Relaxed structures: Y2HfP3

In Y2HfP3, a fraction x of the P atoms was replaced by As. Every composition used one cell of 12 atoms with 6 of these sites, and the atoms and the lattice relaxed.

Y2HfP3 (C2/m), relaxed in r2SCAN (VASP):
{"group": "C2/m", "cell": {"a": 6.725, "b": 3.883, "c": 9.593, "beta": 90.01}, "sites": [["Hf", "2a", 0, 0, 0], ["P", "2c", 0, 0, 0.5], ["P", "4i", 0.1667, 0.5, 0.1502], ["Y", "4i", 0.1666, 0.5, 0.6726]]}

Y2HfP3 (C2/m), relaxed in PBEsol (VASP):
{"group": "C2/m", "cell": {"a": 6.651, "b": 3.841, "c": 9.482, "beta": 90.01}, "sites": [["Hf", "2a", 0, 0, 0], ["P", "2c", 0, 0, 0.5], ["P", "4i", 0.1667, 0.5, 0.1512], ["Y", "4i", 0.1666, 0.5, 0.6729]]}

Y2HfP3 (C2/m), relaxed in BEEF-vdW (VASP):
{"group": "C2/m", "cell": {"a": 6.727, "b": 3.884, "c": 9.585, "beta": 90.01}, "sites": [["Hf", "2a", 0, 0, 0], ["P", "2c", 0, 0, 0.5], ["P", "4i", 0.1667, 0.5, 0.1511], ["Y", "4i", 0.1666, 0.5, 0.6726]]}

Y4Hf2AsP5 (C2/m), relaxed in PBEsol (VASP):
{"group": "C2/m", "cell": {"a": 20.192, "b": 3.856, "c": 6.679, "beta": 109.31}, "sites": [["As", "2a", 0, 0, 0], ["Hf", "4i", 0.2498, 0, 0.252], ["P", "2d", 0, 0.5, 0.5], ["P", "4i", 0.1743, 0.5, 0.3413], ["P", "4i", 0.1757, 0, 0.842], ["Y", "4i", 0.0875, 0, 0.4249], ["Y", "4i", 0.089, 0.5, 0.9184]]}

Y4Hf2AsP5 (C2/m), relaxed in BEEF-vdW (VASP):
{"group": "C2/m", "cell": {"a": 20.422, "b": 3.901, "c": 6.758, "beta": 109.32}, "sites": [["As", "2a", 0, 0, 0], ["Hf", "4i", 0.2498, 0, 0.2472], ["P", "2d", 0, 0.5, 0.5], ["P", "4i", 0.1744, 0.5, 0.0074], ["P", "4i", 0.1758, 0, 0.5095], ["Y", "4i", 0.0874, 0, 0.7496], ["Y", "4i", 0.0891, 0.5, 0.26]]}

Y4Hf2As3P3 (Cm), relaxed in PBEsol (VASP):
{"group": "Cm", "cell": {"a": 20.369, "b": 3.896, "c": 6.754, "beta": 109.35}, "sites": [["As", "2a", 0.0765, 0, 0.7433], ["As", "2a", 0.2518, 0, 0.2529], ["As", "2a", 0.4219, 0.5, 0.2547], ["Hf", "2a", 0.0002, 0, 0.0026], ["Hf", "2a", 0.4998, 0, 0.4972], ["P", "2a", 0.0752, 0.5, 0.2418], ["P", "2a", 0.2484, 0.5, 0.7473], ["P", "2a", 0.4262, 0, 0.7602], ["Y", "2a", 0.163, 0, 0.4941], ["Y", "2a", 0.1643, 0.5, 0.0001], ["Y", "2a", 0.3343, 0, 0.9902], ["Y", "2a", 0.3384, 0.5, 0.5157]]}

Y4Hf2As3P3 (Cm), relaxed in BEEF-vdW (VASP):
{"group": "Cm", "cell": {"a": 20.617, "b": 3.946, "c": 6.842, "beta": 109.36}, "sites": [["As", "2a", 0.0765, 0, 0.7433], ["As", "2a", 0.2519, 0, 0.2531], ["As", "2a", 0.4218, 0.5, 0.2545], ["Hf", "2a", 0.0002, 0, 0.003], ["Hf", "2a", 0.4998, 0, 0.4968], ["P", "2a", 0.0751, 0.5, 0.2418], ["P", "2a", 0.2484, 0.5, 0.7471], ["P", "2a", 0.4263, 0, 0.7604], ["Y", "2a", 0.1631, 0, 0.4939], ["Y", "2a", 0.1644, 0.5, 0.0004], ["Y", "2a", 0.334, 0, 0.9888], ["Y", "2a", 0.3385, 0.5, 0.5169]]}

Y4Hf2As5P (Cm), relaxed in PBEsol (VASP):
{"group": "Cm", "cell": {"a": 20.566, "b": 3.932, "c": 6.816, "beta": 109.34}, "sites": [["As", "2a", 0.0761, 0.5, 0.243], ["As", "2a", 0.2485, 0, 0.2481], ["As", "2a", 0.2502, 0.5, 0.7508], ["As", "2a", 0.4233, 0, 0.7566], ["As", "2a", 0.426, 0.5, 0.2593], ["Hf", "2a", 0.0019, 0, 0.9928], ["Hf", "2a", 0.003, 0.5, 0.5114], ["P", "2a", 0.0758, 0, 0.7423], ["Y", "2a", 0.1609, 0.5, 0.9903], ["Y", "2a", 0.1623, 0, 0.5002], ["Y", "2a", 0.3354, 0.5, 0.4993], ["Y", "2a", 0.3366, 0, 0.006]]}

Y4Hf2As5P (Cm), relaxed in BEEF-vdW (VASP):
{"group": "Cm", "cell": {"a": 20.84, "b": 3.985, "c": 6.911, "beta": 109.35}, "sites": [["As", "2a", 0.076, 0.5, 0.2429], ["As", "2a", 0.2483, 0, 0.2479], ["As", "2a", 0.2502, 0.5, 0.7508], ["As", "2a", 0.4233, 0, 0.7566], ["As", "2a", 0.4262, 0.5, 0.2595], ["Hf", "2a", 0.0022, 0, 0.9917], ["Hf", "2a", 0.0032, 0.5, 0.5129], ["P", "2a", 0.0759, 0, 0.7423], ["Y", "2a", 0.1607, 0.5, 0.9897], ["Y", "2a", 0.1623, 0, 0.5005], ["Y", "2a", 0.3352, 0.5, 0.4987], ["Y", "2a", 0.3365, 0, 0.0064]]}

Y2HfAs3 (C2/m), relaxed in r2SCAN (VASP):
{"group": "C2/m", "cell": {"a": 6.919, "b": 3.995, "c": 9.851, "beta": 90.0}, "sites": [["As", "2c", 0, 0, 0.5], ["As", "4i", 0.1667, 0.5, 0.1513], ["Hf", "2a", 0, 0, 0], ["Y", "4i", 0.1666, 0.5, 0.6723]]}

Y2HfAs3 (C2/m), relaxed in PBEsol (VASP):
{"group": "C2/m", "cell": {"a": 6.848, "b": 3.955, "c": 9.746, "beta": 90.01}, "sites": [["As", "2c", 0, 0, 0.5], ["As", "4i", 0.1667, 0.5, 0.1522], ["Hf", "2a", 0, 0, 0], ["Y", "4i", 0.1665, 0.5, 0.6725]]}

Y2HfAs3 (C2/m), relaxed in BEEF-vdW (VASP):
{"group": "C2/m", "cell": {"a": 6.947, "b": 4.011, "c": 9.879, "beta": 90.01}, "sites": [["As", "2c", 0, 0, 0.5], ["As", "4i", 0.1667, 0.5, 0.1522], ["Hf", "2a", 0, 0, 0], ["Y", "4i", 0.1665, 0.5, 0.6724]]}
